Crystal record: PbGe5P6 (Cm)

PbGe5P6 was derived from SiP (R-3m) by replacing 83.3% of the Si by Ge in an ordered pattern, then replacing Si by Pb.

Structure relaxed by r2SCAN+D3(BJ) in our DFT code. Relaxed separately: the hybrid HSE06+D3(BJ) (our DFT code) and rVV10 (our DFT code).

Computing times, on virtual CPUs of a shared AMD EPYC server
Method | k-points | One run
r2SCAN+D3(BJ) (our DFT code) | 6×6×4 | 2.5 min on 1 CPU
rVV10 (our DFT code) | 6×6×4 | 79 s on 1 CPU
r2SCAN (GPAW) | 6×6×4 | not given
rMS-RPBEl (VASP) | 6×6×4 | not given
HSEsol (our DFT code) | 6×6×4 | 4.1 min on 6 CPUs
HSE06+D3(BJ) (our DFT code) | 6×6×4 | 2.3 min on 6 CPUs
One run is the wall time to compute the 12-atom cell from scratch, at fixed geometry with those k-points, plus any analysis of its bands, orbitals and charges, which differs between methods.

The formation energy's elemental references include orthorhombic P. HSE06+D3(BJ) (our DFT code): In tests on layered crystals, this functional made a layer's own lattice about 1% too small, and put the layers about 3% too close. HSE06+D3(BJ) tends to make a metal's bands too wide and its moments too large, so a GGA is often nearer to measurement. The density of states is a broadened average over interpolated bands, and can be 20% or more from the value at the Fermi level itself.

The crystal is monoclinic (Cm). Its primitive cell in POSCAR format:
PbGe5P6
1.0
0.0015 6.4008 -0.0017
5.5455 3.2017 -0.0033
-1.8451 -1.0653 -7.667
Ge Pb P
5 1 6
Direct
0.0001 0.9463 0.8386
0.3333 0.2724 0.8168
0.6666 0.6131 0.8386
0.6666 0.7199 0.161
0 0.0532 0.161
0.3333 0.3892 0.1668
0.9645 0.8039 0.3069
0.3333 0.0668 0.3066
0.7022 0.4351 0.3069
0.6739 0.8929 0.6992
0.9928 0.2334 0.6992
0.3333 0.5736 0.6986

At 0 K, r2SCAN+D3(BJ) finds no imaginary vibration at the zone centre. In r2SCAN+D3(BJ) it is unstable against its elements.

Property | r2SCAN+D3(BJ) | HSE06+D3(BJ) | rVV10
Formation energy (eV/atom) | 0.078 | 0.104 | 0.086
Volume per atom (Å³) | 22.68 | 21.53 | 23.77
Bulk modulus (GPa) | n/a | n/a | 41
Density of states within 0.4 eV of E_F (states/eV per atom) | 0.08 | 0.06 | 0.13
Shear modulus (GPa) | n/a | n/a | 24
Highest phonon at Γ (cm⁻¹) | 382 | n/a | 346

It has no band gap in r2SCAN+D3(BJ). It has none in HSEsol or HSE06+D3(BJ) either.